Relaxed structures: Ge2Ga2Te5

In Ge2Ga2Te5, every Ga atom was replaced by Sc or Au. Each began in the structure of Ge2Ga2Te5, and the atoms and the lattice relaxed within its symmetry.

Ge2Au2Te5 (P-3m1), held on the lattice of Ge2Ga2Te5, relaxed in rev-vdW-DF2 (VASP):
{"group": "P-3m1", "cell": {"a": 4.122, "c": 16.615}, "sites": [["Au", "2c", 0, 0, 0.334], ["Ge", "2d", "1/3", "2/3", 0.1143], ["Te", "1a", 0, 0, 0], ["Te", "2d", "1/3", "2/3", 0.4311], ["Te", "2d", "1/3", "2/3", 0.7741]]}
